Relaxed structures: Nb2N

In Nb2N, a fraction x of the N atoms was replaced by C. Every composition used one cell of 9 atoms with 3 of these sites, and the atoms and the lattice relaxed.

Nb2N (P-31m), relaxed in optB88-vdW (VASP):
{"group": "P-31m", "cell": {"a": 5.34, "c": 5.02}, "sites": [["N", "1a", 0, 0, 0], ["N", "2d", "1/3", "2/3", 0.5], ["Nb", "6k", 0, 0.3341, 0.2476]]}

Nb2N (P-31m), relaxed in MS-PBEl (VASP):
{"group": "P-31m", "cell": {"a": 5.291, "c": 4.975}, "sites": [["N", "1a", 0, 0, 0], ["N", "2d", "1/3", "2/3", 0.5], ["Nb", "6k", 0, 0.3338, 0.2486]]}

Nb2N (P-31m), relaxed in LDA (SIESTA):
{"group": "P-31m", "cell": {"a": 5.245, "c": 4.926}, "sites": [["N", "1a", 0, 0, 0], ["N", "2d", "1/3", "2/3", 0.5], ["Nb", "6k", 0, 0.3338, 0.2486]]}

Nb6CN2 (P-31m), relaxed in optB88-vdW (VASP):
{"group": "P-31m", "cell": {"a": 5.381, "c": 5.004}, "sites": [["C", "1a", 0, 0, 0], ["N", "2d", "1/3", "2/3", 0.5], ["Nb", "6k", 0, 0.3355, 0.2487]]}

Nb6CN2 (P-31m), relaxed in LDA (SIESTA):
{"group": "P-31m", "cell": {"a": 5.285, "c": 4.919}, "sites": [["C", "1a", 0, 0, 0], ["N", "2d", "1/3", "2/3", 0.5], ["Nb", "6k", 0, 0.3356, 0.2497]]}

Nb6C2N (P312), relaxed in r2SCAN (our DFT code):
{"group": "P312", "cell": {"a": 5.387, "c": 4.958}, "sites": [["C", "1c", "1/3", "2/3", 0], ["C", "1f", "2/3", "1/3", 0.5], ["N", "1b", 0, 0, 0.5], ["Nb", "6l", 0.3314, 0.0026, 0.2496]]}

Nb6C2N (P312), relaxed in optB88-vdW (VASP):
{"group": "P312", "cell": {"a": 5.425, "c": 4.98}, "sites": [["C", "1c", "1/3", "2/3", 0], ["C", "1f", "2/3", "1/3", 0.5], ["N", "1b", 0, 0, 0.5], ["Nb", "6l", 0.3316, 0.0027, 0.2489]]}

Nb6C2N (P312), relaxed in HSE06 (our DFT code):
{"group": "P312", "cell": {"a": 5.354, "c": 4.932}, "sites": [["C", "1c", "1/3", "2/3", 0], ["C", "1f", "2/3", "1/3", 0.5], ["N", "1b", 0, 0, 0.5], ["Nb", "6l", 0.3312, 0.0031, 0.2498]]}

Nb6C2N (P312), relaxed in LDA (SIESTA):
{"group": "P312", "cell": {"a": 5.327, "c": 4.905}, "sites": [["C", "1c", "1/3", "2/3", 0], ["C", "1f", "2/3", "1/3", 0.5], ["N", "1b", 0, 0, 0.5], ["Nb", "6l", 0.3311, 0.0021, 0.2499]]}

Nb2C (P-31m), relaxed in optB88-vdW (VASP):
{"group": "P-31m", "cell": {"a": 5.463, "c": 4.972}, "sites": [["C", "1a", 0, 0, 0], ["C", "2d", "1/3", "2/3", 0.5], ["Nb", "6k", 0, 0.3375, 0.2487]]}

Nb2C (P-31m), relaxed in MS-PBEl (VASP):
{"group": "P-31m", "cell": {"a": 5.416, "c": 4.945}, "sites": [["C", "1a", 0, 0, 0], ["C", "2d", "1/3", "2/3", 0.5], ["Nb", "6k", 0, 0.3373, 0.25]]}
